Relaxed structures: NiTlSe

In NiTlSe, every Se atom was replaced by S or Te. Each began in the structure of NiTlSe, and the atoms and the lattice relaxed within its symmetry.

NiTlSe (C2/m), relaxed in PBEsol:
{"group": "C2/m", "cell": {"a": 11.928, "b": 3.564, "c": 5.941, "beta": 90.85}, "sites": [["Ni", "2a", 0, 0, 0], ["Ni", "2d", 0, 0.5, 0.5], ["Se", "4i", 0.0953, 0.5, 0.8347], ["Tl", "4i", 0.155, 0, 0.3458]]}

NiTlSe (C2/m), relaxed in r2SCAN+rVV10:
{"group": "C2/m", "cell": {"a": 12.236, "b": 3.541, "c": 5.959, "beta": 92.68}, "sites": [["Ni", "2a", 0, 0, 0], ["Ni", "2d", 0, 0.5, 0.5], ["Se", "4i", 0.0954, 0.5, 0.8384], ["Tl", "4i", 0.1534, 0, 0.3525]]}

NiTlSe (C2/m), relaxed in HISS:
{"group": "C2/m", "cell": {"a": 13.423, "b": 3.512, "c": 5.885, "beta": 92.6}, "sites": [["Ni", "2a", 0, 0, 0], ["Ni", "2d", 0, 0.5, 0.5], ["Se", "4i", 0.088, 0.5, 0.8392], ["Tl", "4i", 0.1477, 0, 0.3631]]}

NiTlSe (C2/m), relaxed in HSE06 (doubtful: it relaxed to a cell whose proportions differ from the given one's by over 8%):
{"group": "C2/m", "cell": {"a": 13.527, "b": 3.534, "c": 5.894, "beta": 92.43}, "sites": [["Ni", "2a", 0, 0, 0], ["Ni", "2d", 0, 0.5, 0.5], ["Se", "4i", 0.0875, 0.5, 0.8386], ["Tl", "4i", 0.147, 0, 0.3599]]}

NiTlS (C2/m), relaxed in PBEsol:
{"group": "C2/m", "cell": {"a": 12.347, "b": 3.381, "c": 5.652, "beta": 91.13}, "sites": [["Ni", "2a", 0, 0, 0], ["Ni", "2d", 0, 0.5, 0.5], ["S", "4i", 0.0843, 0.5, 0.1747], ["Tl", "4i", 0.1628, 0, 0.6706]]}

NiTlS (C2/m), relaxed in r2SCAN+rVV10:
{"group": "C2/m", "cell": {"a": 12.743, "b": 3.363, "c": 5.652, "beta": 90.83}, "sites": [["Ni", "2a", 0, 0, 0], ["Ni", "2d", 0, 0.5, 0.5], ["S", "4i", 0.0843, 0.5, 0.1759], ["Tl", "4i", 0.1605, 0, 0.6708]]}

NiTlS (C2/m), relaxed in HISS (doubtful: it relaxed to a cell whose proportions differ from the given one's by over 8%):
{"group": "C2/m", "cell": {"a": 14.082, "b": 3.353, "c": 5.53, "beta": 90.64}, "sites": [["Ni", "2a", 0, 0, 0], ["Ni", "2d", 0, 0.5, 0.5], ["S", "4i", 0.0793, 0.5, 0.833], ["Tl", "4i", 0.1508, 0, 0.3611]]}

NiTlS (C2/m), relaxed in HSE06 (doubtful: it relaxed to a cell whose proportions differ from the given one's by over 8%):
{"group": "C2/m", "cell": {"a": 14.239, "b": 3.372, "c": 5.52, "beta": 90.83}, "sites": [["Ni", "2a", 0, 0, 0], ["Ni", "2d", 0, 0.5, 0.5], ["S", "4i", 0.0789, 0.5, 0.8341], ["Tl", "4i", 0.15, 0, 0.3578]]}

NiTlTe (C2/m), relaxed in PBEsol:
{"group": "C2/m", "cell": {"a": 11.809, "b": 3.83, "c": 6.263, "beta": 92.92}, "sites": [["Ni", "2a", 0, 0, 0], ["Ni", "2d", 0, 0.5, 0.5], ["Te", "4i", 0.107, 0.5, 0.8468], ["Tl", "4i", 0.142, 0, 0.363]]}

NiTlTe (C2/m), relaxed in r2SCAN+rVV10:
{"group": "C2/m", "cell": {"a": 11.966, "b": 3.83, "c": 6.322, "beta": 94.1}, "sites": [["Ni", "2a", 0, 0, 0], ["Ni", "2d", 0, 0.5, 0.5], ["Te", "4i", 0.1064, 0.5, 0.8489], ["Tl", "4i", 0.1416, 0, 0.3669]]}

NiTlTe (C2/m), relaxed in HISS:
{"group": "C2/m", "cell": {"a": 12.61, "b": 3.807, "c": 6.321, "beta": 93.38}, "sites": [["Ni", "2a", 0, 0, 0], ["Ni", "2d", 0, 0.5, 0.5], ["Te", "4i", 0.0999, 0.5, 0.8459], ["Tl", "4i", 0.1408, 0, 0.365]]}

NiTlTe (C2/m), relaxed in HSE06:
{"group": "C2/m", "cell": {"a": 12.83, "b": 3.819, "c": 6.32, "beta": 93.1}, "sites": [["Ni", "2a", 0, 0, 0], ["Ni", "2d", 0, 0.5, 0.5], ["Te", "4i", 0.0993, 0.5, 0.8446], ["Tl", "4i", 0.1392, 0, 0.3619]]}

NiTlTe (C2/m), held on the lattice of NiTlSe, relaxed in r2SCAN:
{"group": "C2/m", "cell": {"a": 12.666, "b": 3.558, "c": 5.989, "beta": 92.69}, "sites": [["Ni", "2a", 0, 0, 0], ["Ni", "2d", 0, 0.5, 0.5], ["Te", "4i", 0.1112, 0.5, 0.8466], ["Tl", "4i", 0.1457, 0, 0.3563]]}

NiTlTe (C2/m), held on the lattice of NiTlSe, relaxed in PBEsol:
{"group": "C2/m", "cell": {"a": 11.922, "b": 3.564, "c": 5.942, "beta": 90.85}, "sites": [["Ni", "2a", 0, 0, 0], ["Ni", "2d", 0, 0.5, 0.5], ["Te", "4i", 0.1163, 0.5, 0.8436], ["Tl", "4i", 0.1454, 0, 0.3519]]}

NiTlTe (C2/m), held on the lattice of NiTlSe, relaxed in r2SCAN+rVV10:
{"group": "C2/m", "cell": {"a": 12.236, "b": 3.541, "c": 5.959, "beta": 92.68}, "sites": [["Ni", "2a", 0, 0, 0], ["Ni", "2d", 0, 0.5, 0.5], ["Te", "4i", 0.115, 0.5, 0.8486], ["Tl", "4i", 0.1464, 0, 0.3577]]}

NiTlTe (C2/m), held on the lattice of NiTlSe, relaxed in HISS:
{"group": "C2/m", "cell": {"a": 13.425, "b": 3.512, "c": 5.885, "beta": 92.53}, "sites": [["Ni", "2a", 0, 0, 0], ["Ni", "2d", 0, 0.5, 0.5], ["Te", "4i", 0.1068, 0.5, 0.8476], ["Tl", "4i", 0.1464, 0, 0.3578]]}

NiTlTe (C2/m), held on the lattice of NiTlSe, relaxed in HSE06 (doubtful: it relaxed to a cell whose proportions differ from the given one's by over 8%):
{"group": "C2/m", "cell": {"a": 13.538, "b": 3.534, "c": 5.894, "beta": 92.35}, "sites": [["Ni", "2a", 0, 0, 0], ["Ni", "2d", 0, 0.5, 0.5], ["Te", "4i", 0.1064, 0.5, 0.8466], ["Tl", "4i", 0.1461, 0, 0.3566]]}
